Relaxed structures: GaSb

In GaSb, a fraction x of the Ga atoms was replaced by In. Every composition used one cell of 8 atoms with 4 of these sites, and the atoms and the lattice relaxed.

In3GaSb4 (P-43m), relaxed in LDA (GPAW):
{"group": "P-43m", "cell": {"a": 6.33}, "sites": [["Ga", "1b", 0.5, 0.5, 0.5], ["In", "3d", 0, 0, 0.5], ["Sb", "4e", 0.2586, 0.2586, 0.7414]]}
